Crystal record: HfTiNi2Cu2In2 (I-4)

HfTiNi2Cu2In2 was modelled from HfTiNi2Cu2In2 (P-4m2) by rearranging the In and Hf atoms into a pattern of space group I-4.

r2SCAN: meta-GGA DFT (VASP), gave the structure
PBEsol: plane-wave DFT (VASP), relaxed for itself
MACE-MPA-0: machine-learned potential, relaxed for itself
BEEF-vdW: plane-wave DFT (VASP), at the r2SCAN geometry

Computing times, on virtual CPUs of a shared Intel Xeon server
Method | k-points | One run
r2SCAN (VASP) | 5×5×5 | not given
r2SCAN (GPAW) | 5×5×5 | 12 min on 8 CPUs
PBEsol (VASP) | 5×5×5 | not given
BEEF-vdW (VASP) | 5×5×5 | not given
MACE-MPA-0 | n/a | under 1 s on 1 CPU
One run is the wall time to compute the 16-atom cell from scratch, at fixed geometry with those k-points, plus any analysis of its bands, orbitals and charges, which differs between methods.

The properties listed below are for a state with no moment on Ni. BEEF-vdW is a GGA with nonlocal correlation for dispersion forces, fitted with surface chemistry in mind. The density of states is a broadened average over interpolated bands, and can be 20% or more from the value at the Fermi level itself.

data_HfTiNi2Cu2In2
_symmetry_space_group_name_H-M 'I-4'
_symmetry_Int_Tables_number 82
_cell_length_a 6.312
_cell_length_b 6.312
_cell_length_c 12.546
_cell_angle_alpha 90
_cell_angle_beta 90
_cell_angle_gamma 90
loop_
_atom_site_label
_atom_site_fract_x
_atom_site_fract_y
_atom_site_fract_z
Ti1 0 0.5 0.0051
Ni1 0.2691 0.2182 0.3923
Cu1 0.2602 0.2362 0.1158
In1 0 0.5 0.25
Hf1 0.5 0 0.25
In2 0 0 0
Hf2 0 0 0.5
In3 0 0 0.2503

Property | r2SCAN | PBEsol | MACE-MPA-0 | BEEF-vdW
Formation energy (eV/atom) | −0.187 | −0.185 | −0.159 | n/a
Volume per atom (Å³) | 15.62 | 15.36 | 16.10 | n/a
Bulk modulus (GPa) | n/a | n/a | 92 | n/a
Density of states within 0.4 eV of E_F (states/eV per atom) | 0.49 | 0.58 | n/a | 0.59

It has no band gap in r2SCAN.

At 0 K, MACE-MPA-0 finds no imaginary vibration in a supercell of 64 atoms. In r2SCAN another ordering, of space group P-4m2, lies 124 meV/atom lower.